Relaxed structures: Fe2PtNi9

A uniaxial stress strained Fe2PtNi9 along [100]. Positive strain is tensile. Indices refer to the conventional cell of the ordered crystal (Cmmm). On the cubic axes of the simpler crystal in which Fe and Pt aren't told apart, [100] is of the type <110>. The atoms and the rest of the lattice relaxed, so that the only stress is the imposed one.

Fe2PtNi9 (Cmmm), -1.6% uniaxial strain along [100], spin-polarized, relaxed in PBEsol (VASP):
{"group": "Cmmm", "cell": {"a": 4.924, "b": 14.999, "c": 3.541}, "sites": [["Fe", "4i", 0, 0.3329, 0], ["Ni", "2b", 0, 0.5, 0], ["Ni", "4f", 0.25, 0.25, 0.5], ["Ni", "4i", 0, 0.1706, 0], ["Ni", "8q", 0.2447, 0.4125, 0.5], ["Pt", "2a", 0, 0, 0]]}

Fe2PtNi9 (Cmmm), -0.8% uniaxial strain along [100], spin-polarized, relaxed in PBEsol (VASP):
{"group": "Cmmm", "cell": {"a": 4.964, "b": 15.001, "c": 3.524}, "sites": [["Fe", "4i", 0, 0.3328, 0], ["Ni", "2b", 0, 0.5, 0], ["Ni", "4f", 0.25, 0.25, 0.5], ["Ni", "4i", 0, 0.1705, 0], ["Ni", "8q", 0.2442, 0.4125, 0.5], ["Pt", "2a", 0, 0, 0]]}

Fe2PtNi9 (Cmmm), +0.8% uniaxial strain along [100], spin-polarized, relaxed in PBEsol (VASP):
{"group": "Cmmm", "cell": {"a": 5.044, "b": 15.004, "c": 3.489}, "sites": [["Fe", "4i", 0, 0.3327, 0], ["Ni", "2b", 0, 0.5, 0], ["Ni", "4f", 0.25, 0.25, 0.5], ["Ni", "4i", 0, 0.1703, 0], ["Ni", "8q", 0.2432, 0.4125, 0.5], ["Pt", "2a", 0, 0, 0]]}

Fe2PtNi9 (Cmmm), +1.6% uniaxial strain along [100], spin-polarized, relaxed in PBEsol (VASP):
{"group": "Cmmm", "cell": {"a": 5.084, "b": 15.005, "c": 3.472}, "sites": [["Fe", "4i", 0, 0.3326, 0], ["Ni", "2b", 0, 0.5, 0], ["Ni", "4f", 0.25, 0.25, 0.5], ["Ni", "4i", 0, 0.1702, 0], ["Ni", "8q", 0.2426, 0.4125, 0.5], ["Pt", "2a", 0, 0, 0]]}

Fe2PtNi9 (Cmmm), +1.6% uniaxial strain along [100], other dimensions held, spin-polarized, relaxed in PBEsol (VASP):
{"group": "Cmmm", "cell": {"a": 5.084, "b": 15.003, "c": 3.506}, "sites": [["Fe", "4i", 0, 0.3327, 0], ["Ni", "2b", 0, 0.5, 0], ["Ni", "4f", 0.25, 0.25, 0.5], ["Ni", "4i", 0, 0.1703, 0], ["Ni", "8q", 0.2429, 0.4127, 0.5], ["Pt", "2a", 0, 0, 0]]}
